Computed properties of CaPdAgZn (R3m)

The starting structure is a calculated one from the Alexandria database (agm005212224).

We optimised the atoms and lattice with plane-wave r2SCAN in our DFT code, keeping the symmetry. We then ran the hybrid HSE06 (our DFT code) on the result. For comparison we relaxed it with PBEsol (our DFT code) and the machine-learned potential PET-OMAD-S.

Computing times, on virtual CPUs of a shared AMD EPYC server
Method | k-points | One run
r2SCAN (our DFT code) | 10×10×10 | 60 s on 1 CPU
r2SCAN (VASP) | 10×10×10 | not given
PBEsol (our DFT code) | 10×10×10 | 36 s on 1 CPU
SCAN+rVV10 (VASP) | 10×10×10 | not given
r2SCAN+SOC (our DFT code) | 10×10×10 | 1.8 min on 1 CPU
HSE06 (our DFT code) | 10×10×10 | 59 s on 8 CPUs
PET-OMAD-S | n/a | under 1 s on 1 CPU
One run is the wall time to compute the 4-atom cell from scratch, at fixed geometry with those k-points, plus any analysis of its bands, orbitals and charges, which differs between methods.

The Fermi velocity is from interpolated bands, which at times puts it 10 to 20% too low. HSE06 tends to make a metal's bands too wide and its moments too large, so a GGA is often nearer to measurement. The density of states is a broadened average over interpolated bands, and can be 20% or more from the value at the Fermi level itself.

The crystal is trigonal (R3m). Its primitive cell in JSON:
{"lattice_angstrom": [[2.2148, 1.2787, 4.8819], [-2.2148, 1.2787, 4.8819], [0.0, -2.5574, 4.8819]], "species": ["Ca", "Zn", "Pd", "Ag"], "fractional": [[0.0002, 0.0002, 0.0002], [0.4817, 0.4817, 0.4817], [0.7958, 0.7958, 0.7958], [0.2067, 0.2067, 0.2067]]}

Property | Method and value
Formation energy (eV/atom) | r2SCAN gives −0.423, PBEsol gives −0.394, PET-OMAD-S gives −0.401
Volume per atom (Å³) | r2SCAN gives 20.74, PBEsol gives 20.15, PET-OMAD-S gives 20.05
Bulk modulus (GPa) | PBEsol gives 55, PET-OMAD-S gives 53
Density of states at E_F (states/eV per atom) | r2SCAN gives 0.36, HSE06 gives 0.32, PBEsol gives 0.38
Shear modulus (GPa) | PBEsol gives 26, PET-OMAD-S gives 25
Debye temperature from elasticity (K) | PBEsol gives 241, PET-OMAD-S gives 238
Highest phonon at Γ (cm⁻¹) | PBEsol gives 202, PET-OMAD-S gives 207
Mean Fermi velocity (10⁵ m/s) | r2SCAN gives 8.8, HSE06 gives 10.3, PBEsol gives 8.3

It has no band gap in r2SCAN. It has none in HSE06 either.

At 0 K, PBEsol finds no imaginary vibration at the zone centre.